Relaxed structures: NbW2Mo3S6Se6

A uniaxial stress strained NbW2Mo3S6Se6 along [0001]. Positive strain is tensile. The atoms and the rest of the lattice relaxed, so that the only stress is the imposed one.

NbW2Mo3S6Se6 (P-62m), -3% uniaxial strain along [0001], relaxed in rev-vdW-DF2 (VASP):
{"group": "P-62m", "cell": {"a": 5.666, "c": 12.158}, "sites": [["Mo", "3f", 0, 0.3332, 0], ["Nb", "1b", 0, 0, 0.5], ["S", "6i", 0, 0.3403, 0.3732], ["Se", "2e", 0, 0, 0.1382], ["Se", "4h", "1/3", "2/3", 0.1381], ["W", "2d", "1/3", "2/3", 0.5]]}

NbW2Mo3S6Se6 (P-62m), -1.5% uniaxial strain along [0001], relaxed in rev-vdW-DF2 (VASP):
{"group": "P-62m", "cell": {"a": 5.66, "c": 12.346}, "sites": [["Mo", "3f", 0, 0.3332, 0], ["Nb", "1b", 0, 0, 0.5], ["S", "6i", 0, 0.3404, 0.3748], ["Se", "2e", 0, 0, 0.1365], ["Se", "4h", "1/3", "2/3", 0.1364], ["W", "2d", "1/3", "2/3", 0.5]]}

NbW2Mo3S6Se6 (P-62m), +1.5% uniaxial strain along [0001], relaxed in rev-vdW-DF2 (VASP):
{"group": "P-62m", "cell": {"a": 5.651, "c": 12.722}, "sites": [["Mo", "3f", 0, 0.3333, 0], ["Nb", "1b", 0, 0, 0.5], ["S", "6i", 0, 0.3404, 0.378], ["Se", "2e", 0, 0, 0.1331], ["Se", "4h", "1/3", "2/3", 0.1331], ["W", "2d", "1/3", "2/3", 0.5]]}

NbW2Mo3S6Se6 (P-62m), +3% uniaxial strain along [0001], relaxed in rev-vdW-DF2 (VASP):
{"group": "P-62m", "cell": {"a": 5.648, "c": 12.91}, "sites": [["Mo", "3f", 0, 0.3333, 0], ["Nb", "1b", 0, 0, 0.5], ["S", "6i", 0, 0.3404, 0.3797], ["Se", "2e", 0, 0, 0.1314], ["Se", "4h", "1/3", "2/3", 0.1313], ["W", "2d", "1/3", "2/3", 0.5]]}

NbW2Mo3S6Se6 (P-62m), +3% uniaxial strain along [0001], other dimensions held, relaxed in rev-vdW-DF2 (VASP):
{"group": "P-62m", "cell": {"a": 5.655, "c": 12.91}, "sites": [["Mo", "3f", 0, 0.3333, 0], ["Nb", "1b", 0, 0, 0.5], ["S", "6i", 0, 0.3404, 0.3798], ["Se", "2e", 0, 0, 0.1313], ["Se", "4h", "1/3", "2/3", 0.1312], ["W", "2d", "1/3", "2/3", 0.5]]}
